Relaxed structures: Fe3Pt2

Films of Fe3Pt2 were cut with (001) or (101) faces. Each has the bulk's composition, and bare surfaces. Indices refer to the conventional cell of the ordered crystal (I4/mmm). On the cubic axes of the simpler crystal in which Fe and Pt aren't told apart, (001) is of the type {100} and (101) is of the type {551}. The in-plane lattice was held at the bulk's, and all atoms relaxed.

Fe3Pt2 (I4/mmm), spin-polarized, relaxed in r2SCAN (VASP):
{"group": "I4/mmm", "cell": {"a": 2.767, "c": 17.774}, "sites": [["Fe", "2a", 0, 0, 0], ["Fe", "4e", 0, 0, 0.2049], ["Pt", "4e", 0, 0, 0.3946]]}

The (001) surface of Fe3Pt2 (I4/mmm), 9.2 Å film, spin-polarized, relaxed in r2SCAN (VASP):
5
Lattice="2.7673 0 0 0 2.7673 0 0 0 20.484" pbc="T T F"
Fe 1.384 1.384 6.613
Pt 0 0 8.398
Fe 1.384 1.384 10.242
Pt 0 0 12.086
Fe 1.384 1.384 13.871

The (001) surface of Fe3Pt2 (I4/mmm), 9.2 Å film, spin-polarized, relaxed in PBEsol (VASP):
5
Lattice="2.6613 0 0 0 2.6613 0 0 0 20.484" pbc="T T F"
Fe 1.331 1.331 6.529
Pt 0 0 8.356
Fe 1.331 1.331 10.242
Pt 0 0 12.128
Fe 1.331 1.331 13.955

The (101) surface of Fe3Pt2 (I4/mmm), 7.9 Å film, spin-polarized, relaxed in r2SCAN (VASP):
15
Lattice="2.7673 0 0 -1.3836 8.9914 0 0 0 20.3652" pbc="T T F"
Pt 1.384 1.526 6.37
Fe 1.384 5.064 7.061
Fe 1.384 8.775 7.668
Fe 0 3.14 7.776
Pt 0 6.747 8.42
Pt 1.384 1.497 9.246
Fe 1.384 4.58 9.435
Fe 1.384 8.261 10.183
Fe 0 2.95 10.93
Pt 0 6.033 11.119
Pt 1.384 0.783 11.945
Fe 1.384 4.39 12.589
Fe 1.384 7.746 12.697
Fe 0 2.466 13.305
Pt 0 6.004 13.995

The (101) surface of Fe3Pt2 (I4/mmm), 7.9 Å film, spin-polarized, relaxed in PBEsol (VASP):
15
Lattice="2.6613 0 0 -1.3307 9.3361 0 0 0 20.3652" pbc="T T F"
Pt 1.331 1.664 6.569
Fe 1.331 5.057 7.306
Fe 1.331 8.998 7.591
Fe 0 3.235 8.13
Pt 0 6.963 8.456
Pt 1.331 1.262 9.217
Fe 1.331 4.875 9.653
Fe 1.331 8.577 10.183
Fe 0 2.944 10.712
Pt 0 6.557 11.148
Pt 1.331 0.856 11.91
Fe 1.331 4.584 12.235
Fe 1.331 8.157 12.774
Fe 0 2.762 13.059
Pt 0 6.155 13.797
